Relaxed structures: InGeTe2

The Ge and In atoms of InGeTe2 were arranged in different patterns on the sites that they share. All patterns used one cell of 16 atoms with 8 of these sites, and the atoms and the lattice relaxed.

InGeTe2 (R-3m), relaxed in r2SCAN (VASP):
{"group": "R-3m", "cell": {"a": 4.301, "c": 21.237}, "sites": [["Ge", "3b", 0, 0, 0.5], ["In", "3a", 0, 0, 0], ["Te", "6c", 0, 0, 0.2461]]}

InGeTe2 (P4/mmm), relaxed in PBEsol (Quantum ESPRESSO):
{"group": "P4/mmm", "cell": {"a": 4.263, "c": 6.034}, "sites": [["Ge", "1d", 0.5, 0.5, 0.5], ["In", "1a", 0, 0, 0], ["Te", "1b", 0, 0, 0.5], ["Te", "1c", 0.5, 0.5, 0]]}

InGeTe2 (Imma), unstable to distortion according to a learned potential, relaxed in PBEsol (Quantum ESPRESSO):
{"group": "Imma", "cell": {"a": 8.518, "b": 12.033, "c": 8.55}, "sites": [["Ge", "4a", 0, 0, 0], ["Ge", "4c", 0.25, 0.25, 0.25], ["In", "4b", 0, 0, 0.5], ["In", "4d", 0.25, 0.25, 0.75], ["Te", "4e", 0, 0.25, 0.0099], ["Te", "4e", 0, 0.25, 0.4894], ["Te", "8g", 0.25, 0.0053, 0.25]]}

InGeTe2 (Fd-3m), relaxed in PBEsol (Quantum ESPRESSO):
{"group": "Fd-3m", "origin": 2, "cell": {"a": 12.046}, "sites": [["Ge", "16c", 0, 0, 0], ["In", "16d", 0, 0, 0.5], ["Te", "32e", 0.0044, 0.0044, 0.2456]]}
